Relaxed structures: SnSiC2

Films of SnSiC2 with (11-20) faces were cut to different thicknesses. Each has the bulk's composition, and bare surfaces. Indices refer to the conventional cell of the ordered crystal (P3m1). The in-plane lattice was held at the bulk's, and all atoms relaxed.

The (11-20) surface of SnSiC2 (P3m1), 5.0 Å film, relaxed in PBE (VASP):
24
Lattice="11.0225 0 0 0 5.7986 0 0 0 16.3479" pbc="T T F"
C 5.201 0.953 6.27
Sn 9.029 1.057 6.314
Sn 6.106 4.844 6.412
C 8.191 4.91 6.49
C 2.71 2.751 6.735
Si 3.507 1.118 6.824
Si 0.939 2.74 6.893
C 0.041 1.192 7.37
Sn 6.047 1.827 8.174
C 8.182 1.883 8.174
Si 3.417 3.809 8.174
C 5.272 3.823 8.174
C 0.239 3.941 8.174
Sn 9.024 3.884 8.174
Si 0.958 5.616 8.174
C 2.815 5.67 8.174
C 0.041 1.192 8.978
Si 3.507 1.118 9.524
Si 0.939 2.74 9.455
C 2.71 2.751 9.613
Sn 6.106 4.844 9.936
C 8.191 4.91 9.858
Sn 9.029 1.057 10.034
C 5.201 0.953 10.078
